Relaxed structures: La6AgGa

In La6AgGa, one Ag atom in 4 was replaced by Cu, Zn or Pt. All runs used one cell of 32 atoms, in which the atoms and the lattice relaxed.

La6AgGa (C2/m), relaxed in PBEsol:
{"group": "C2/m", "cell": {"a": 7.513, "b": 7.514, "c": 9.254, "beta": 113.93}, "sites": [["Ag", "2a", 0, 0, 0], ["Ga", "2b", 0, 0.5, 0], ["La", "4i", 0.2444, 0.5, 0.4894], ["La", "8j", 0.1438, 0.25, 0.7879]]}

La6AgGa (C2/m), relaxed in r2SCAN (doubtful: it relaxed to a cell whose proportions differ from the given one's by over 8%):
{"group": "C2/m", "cell": {"a": 7.898, "b": 7.898, "c": 8.923, "beta": 116.23}, "sites": [["Ag", "2a", 0, 0, 0], ["Ga", "2b", 0, 0.5, 0], ["La", "4i", 0.2211, 0.5, 0.4424], ["La", "8j", 0.1429, 0.2499, 0.7857]]}

La6AgGa (C2/m), relaxed in HSE03:
{"group": "C2/m", "cell": {"a": 7.67, "b": 7.679, "c": 9.74, "beta": 113.13}, "sites": [["Ag", "2a", 0, 0, 0], ["Ga", "2b", 0, 0.5, 0], ["La", "4i", 0.2447, 0.5, 0.4903], ["La", "8j", 0.1468, 0.2499, 0.7936]]}

Cu substituting for Ag in La6AgGa (C2/m), 1 in 4, relaxed in PBEsol:
{"group": "C2/m", "cell": {"a": 14.973, "b": 15.018, "c": 9.215, "beta": 113.92}, "sites": [["Ag", "2b", 0, 0.5, 0], ["Ag", "4e", 0.25, 0.25, 0], ["Cu", "2a", 0, 0, 0], ["Ga", "4g", 0, 0.2515, 0], ["Ga", "4i", 0.2488, 0.5, 0.9998], ["La", "4i", 0.1307, 0.5, 0.5194], ["La", "4i", 0.1311, 0, 0.5248], ["La", "8j", 0.0693, 0.1225, 0.7944], ["La", "8j", 0.0709, 0.3749, 0.7861], ["La", "8j", 0.1261, 0.2506, 0.5008], ["La", "8j", 0.1731, 0.1221, 0.2079], ["La", "8j", 0.1771, 0.3748, 0.2122]]}

Cu substituting for Ag in La6AgGa (C2/m), 1 in 4, relaxed in r2SCAN:
{"group": "C2/m", "cell": {"a": 15.361, "b": 15.423, "c": 9.338, "beta": 113.92}, "sites": [["Ag", "2b", 0, 0.5, 0], ["Ag", "4e", 0.25, 0.25, 0], ["Cu", "2a", 0, 0, 0], ["Ga", "4g", 0, 0.2523, 0], ["Ga", "4i", 0.2495, 0.5, 0.0008], ["La", "4i", 0.1353, 0.5, 0.5305], ["La", "4i", 0.1358, 0, 0.5389], ["La", "8j", 0.07, 0.1229, 0.7981], ["La", "8j", 0.0721, 0.3747, 0.7875], ["La", "8j", 0.1343, 0.2555, 0.4987], ["La", "8j", 0.1704, 0.1216, 0.2032], ["La", "8j", 0.175, 0.375, 0.2069]]}

Cu substituting for Ag in La6AgGa (C2/m), 1 in 4, relaxed in HSE06:
{"group": "C2/m", "cell": {"a": 15.359, "b": 15.39, "c": 9.622, "beta": 113.35}, "sites": [["Ag", "2b", 0, 0.5, 0], ["Ag", "4e", 0.25, 0.25, 0], ["Cu", "2a", 0, 0, 0], ["Ga", "4g", 0, 0.2517, 0], ["Ga", "4i", 0.2495, 0.5, 0.0006], ["La", "4i", 0.1316, 0, 0.5272], ["La", "4i", 0.1319, 0.5, 0.5209], ["La", "8j", 0.0716, 0.1228, 0.8016], ["La", "8j", 0.0732, 0.3749, 0.7913], ["La", "8j", 0.1304, 0.2536, 0.4985], ["La", "8j", 0.172, 0.1224, 0.2028], ["La", "8j", 0.1748, 0.3748, 0.205]]}

Zn substituting for Ag in La6AgGa (C2/m), 1 in 4, relaxed in PBEsol:
{"group": "C2/m", "cell": {"a": 15.022, "b": 15.03, "c": 9.239, "beta": 113.97}, "sites": [["Ag", "2b", 0, 0.5, 0], ["Ag", "4e", 0.25, 0.25, 0], ["Ga", "4g", 0, 0.2496, 0], ["Ga", "4i", 0.2495, 0, 0.9994], ["La", "4i", 0.1279, 0.5, 0.5108], ["La", "4i", 0.1284, 0, 0.512], ["La", "8j", 0.0714, 0.1242, 0.7906], ["La", "8j", 0.0722, 0.3749, 0.7881], ["La", "8j", 0.1223, 0.2502, 0.4894], ["La", "8j", 0.1769, 0.1239, 0.2104], ["La", "8j", 0.1778, 0.3746, 0.2108], ["Zn", "2a", 0, 0, 0]]}

Zn substituting for Ag in La6AgGa (C2/m), 1 in 4, relaxed in r2SCAN (doubtful: it relaxed to a cell whose proportions differ from the given one's by over 8%):
{"group": "C2/m", "cell": {"a": 15.766, "b": 15.767, "c": 8.921, "beta": 116.25}, "sites": [["Ag", "2b", 0, 0.5, 0], ["Ag", "4e", 0.25, 0.25, 0], ["Ga", "4g", 0, 0.2503, 0], ["Ga", "4i", 0.2497, 0.5, 0.9997], ["La", "4i", 0.1389, 0.5, 0.5575], ["La", "4i", 0.1394, 0, 0.5579], ["La", "8j", 0.0709, 0.124, 0.788], ["La", "8j", 0.0715, 0.3747, 0.7853], ["La", "8j", 0.111, 0.2502, 0.4434], ["La", "8j", 0.1772, 0.1238, 0.2129], ["La", "8j", 0.1788, 0.3748, 0.2141], ["Zn", "2a", 0, 0, 0]]}

Zn substituting for Ag in La6AgGa (C2/m), 1 in 4, relaxed in HSE06:
{"group": "C2/m", "cell": {"a": 15.401, "b": 15.396, "c": 9.674, "beta": 113.42}, "sites": [["Ag", "2b", 0, 0.5, 0], ["Ag", "4e", 0.25, 0.25, 0], ["Ga", "4g", 0, 0.2499, 0], ["Ga", "4i", 0.2497, 0, 0.999], ["La", "4i", 0.1267, 0.5, 0.5102], ["La", "4i", 0.128, 0, 0.5095], ["La", "8j", 0.0731, 0.1242, 0.7981], ["La", "8j", 0.0743, 0.3751, 0.795], ["La", "8j", 0.1235, 0.2513, 0.4898], ["La", "8j", 0.1754, 0.1236, 0.2041], ["La", "8j", 0.1755, 0.3746, 0.2029], ["Zn", "2a", 0, 0, 0]]}

Pt substituting for Ag in La6AgGa (C2/m), 1 in 4, relaxed in PBEsol:
{"group": "C2/m", "cell": {"a": 14.948, "b": 15.025, "c": 9.23, "beta": 113.81}, "sites": [["Ag", "2b", 0, 0.5, 0], ["Ag", "4e", 0.25, 0.25, 0], ["Ga", "4g", 0, 0.2548, 0], ["Ga", "4i", 0.2461, 0.5, 0.0006], ["La", "4i", 0.1315, 0.5, 0.521], ["La", "4i", 0.1326, 0, 0.5321], ["La", "8j", 0.0682, 0.1219, 0.7971], ["La", "8j", 0.0704, 0.375, 0.7849], ["La", "8j", 0.1274, 0.2525, 0.5057], ["La", "8j", 0.1719, 0.1214, 0.2072], ["La", "8j", 0.177, 0.3747, 0.2132], ["Pt", "2a", 0, 0, 0]]}

Pt substituting for Ag in La6AgGa (C2/m), 1 in 4, relaxed in r2SCAN:
{"group": "C2/m", "cell": {"a": 15.296, "b": 15.398, "c": 9.402, "beta": 113.62}, "sites": [["Ag", "2b", 0, 0.5, 0], ["Ag", "4e", 0.25, 0.25, 0], ["Ga", "4g", 0, 0.2557, 0], ["Ga", "4i", 0.2457, 0.5, 0.0004], ["La", "4i", 0.1348, 0.5, 0.5284], ["La", "4i", 0.1359, 0, 0.5417], ["La", "8j", 0.0692, 0.1217, 0.8033], ["La", "8j", 0.0718, 0.3747, 0.786], ["La", "8j", 0.1336, 0.2569, 0.5013], ["La", "8j", 0.17, 0.1207, 0.2037], ["La", "8j", 0.1753, 0.3747, 0.2079], ["Pt", "2a", 0, 0, 0]]}

Pt substituting for Ag in La6AgGa (C2/m), 1 in 4, relaxed in HSE06:
{"group": "C2/m", "cell": {"a": 15.294, "b": 15.331, "c": 9.696, "beta": 112.82}, "sites": [["Ag", "2b", 0, 0.5, 0], ["Ag", "4e", 0.25, 0.25, 0], ["Ga", "4g", 0, 0.2577, 0], ["Ga", "4i", 0.2421, 0.5, 0.9946], ["La", "4i", 0.1318, 0, 0.5272], ["La", "4i", 0.1325, 0.5, 0.5189], ["La", "8j", 0.0717, 0.1203, 0.8155], ["La", "8j", 0.0725, 0.3741, 0.7875], ["La", "8j", 0.1325, 0.2557, 0.4984], ["La", "8j", 0.1724, 0.1217, 0.2056], ["La", "8j", 0.1759, 0.3747, 0.2058], ["Pt", "2a", 0, 0, 0]]}

Pt substituting for Ag in La6AgGa (C2/m), 1 in 4, relaxed in HSE03:
{"group": "C2/m", "cell": {"a": 15.273, "b": 15.325, "c": 9.715, "beta": 112.91}, "sites": [["Ag", "2b", 0, 0.5, 0], ["Ag", "4e", 0.25, 0.25, 0], ["Ga", "4g", 0, 0.2571, 0], ["Ga", "4i", 0.2431, 0.5, 0.9977], ["La", "4i", 0.131, 0.5, 0.5157], ["La", "4i", 0.1312, 0, 0.5262], ["La", "8j", 0.0709, 0.1208, 0.8116], ["La", "8j", 0.0722, 0.3746, 0.7878], ["La", "8j", 0.1281, 0.2536, 0.4995], ["La", "8j", 0.1722, 0.1213, 0.2039], ["La", "8j", 0.1762, 0.3745, 0.2069], ["Pt", "2a", 0, 0, 0]]}
